Relaxed structures: NbMoSe4

One point defect at a time was put into NbMoSe4: Nb-on-Mo antisite; Nb interstitial. The perfect cell has 24 atoms. Its lattice was held, and the atoms relaxed.

NbMoSe4 (R3m), relaxed in r2SCAN+D3(BJ):
{"group": "R3m", "cell": {"a": 3.383, "c": 38.267}, "sites": [["Mo", "3a", 0, 0, 0.6667], ["Nb", "3a", 0, 0, 0.1665], ["Se", "3a", 0, 0, 0.2909], ["Se", "3a", 0, 0, 0.3758], ["Se", "3a", 0, 0, 0.7892], ["Se", "3a", 0, 0, 0.8773]]}

NbMoSe4 (R3m), relaxed in rVV10:
{"group": "R3m", "cell": {"a": 3.436, "c": 38.583}, "sites": [["Mo", "3a", 0, 0, 0.6667], ["Nb", "3a", 0, 0, 0.1665], ["Se", "3a", 0, 0, 0.2905], ["Se", "3a", 0, 0, 0.3763], ["Se", "3a", 0, 0, 0.7887], ["Se", "3a", 0, 0, 0.8777]]}

A neutral Nb-on-Mo antisite in NbMoSe4 (R3m), 24-atom cell, relaxed in r2SCAN+D3(BJ):
{"group": "R3m", "cell": {"a": 6.767, "c": 38.267}, "sites": [["Mo", "9b", 0.0016, 0.5008, 0.1667], ["Nb", "3a", 0, 0, 0.1667], ["Nb", "3a", 0, 0, 0.6664], ["Nb", "9b", 0.0003, 0.5002, 0.6664], ["Se", "3a", 0, 0, 0.2891], ["Se", "3a", 0, 0, 0.3772], ["Se", "3a", 0, 0, 0.7913], ["Se", "3a", 0, 0, 0.8756], ["Se", "9b", 0.0001, 0.5, 0.289], ["Se", "9b", 0.0001, 0.5, 0.3773], ["Se", "9b", 0.1688, 0.3377, 0.2097], ["Se", "9b", 0.169, 0.3379, 0.1238]]}

A neutral Nb-on-Mo antisite in NbMoSe4 (R3m), 24-atom cell, relaxed in rVV10:
{"group": "R3m", "cell": {"a": 6.873, "c": 38.583}, "sites": [["Mo", "9b", 0.1675, 0.3349, 0.1667], ["Nb", "3a", 0, 0, 0.3336], ["Nb", "3a", 0, 0, 0.8334], ["Nb", "9b", 0.1667, 0.3334, 0.6668], ["Se", "3a", 0, 0, 0.124], ["Se", "3a", 0, 0, 0.2092], ["Se", "3a", 0, 0, 0.6223], ["Se", "3a", 0, 0, 0.7113], ["Se", "9b", 0.004, 0.502, 0.1232], ["Se", "9b", 0.0042, 0.5021, 0.21], ["Se", "9b", 0.1667, 0.3333, 0.0446], ["Se", "9b", 0.1667, 0.3334, 0.9556]]}

A neutral Nb interstitial in NbMoSe4 (R3m), 24-atom cell, relaxed in r2SCAN+D3(BJ):
{"group": "R3m", "cell": {"a": 6.767, "c": 38.267}, "sites": [["Mo", "3a", 0, 0, 0.1662], ["Mo", "9b", 0.1684, 0.3369, 0.4997], ["Nb", "3a", 0, 0, 0.0749], ["Nb", "3a", 0, 0, 0.6644], ["Nb", "9b", 0.1669, 0.3338, 0.0022], ["Se", "3a", 0, 0, 0.2915], ["Se", "3a", 0, 0, 0.3796], ["Se", "3a", 0, 0, 0.7906], ["Se", "3a", 0, 0, 0.876], ["Se", "9b", 0.0011, 0.5006, 0.8755], ["Se", "9b", 0.0277, 0.5139, 0.3781], ["Se", "9b", 0.1676, 0.3353, 0.1238], ["Se", "9b", 0.1697, 0.3394, 0.6228]]}

A neutral Nb interstitial in NbMoSe4 (R3m), 24-atom cell, relaxed in rVV10:
{"group": "R3m", "cell": {"a": 6.873, "c": 38.583}, "sites": [["Mo", "3a", 0, 0, 0.8335], ["Mo", "9b", 0.0048, 0.5024, 0.8331], ["Nb", "3a", 0, 0, 0.3364], ["Nb", "3a", 0, 0, 0.9253], ["Nb", "9b", 0.0009, 0.5005, 0.3314], ["Se", "3a", 0, 0, 0.1229], ["Se", "3a", 0, 0, 0.2096], ["Se", "3a", 0, 0, 0.6202], ["Se", "3a", 0, 0, 0.7094], ["Se", "9b", 0.0031, 0.5015, 0.2096], ["Se", "9b", 0.0064, 0.5032, 0.7115], ["Se", "9b", 0.1673, 0.3346, 0.4569], ["Se", "9b", 0.1811, 0.3623, 0.9553]]}
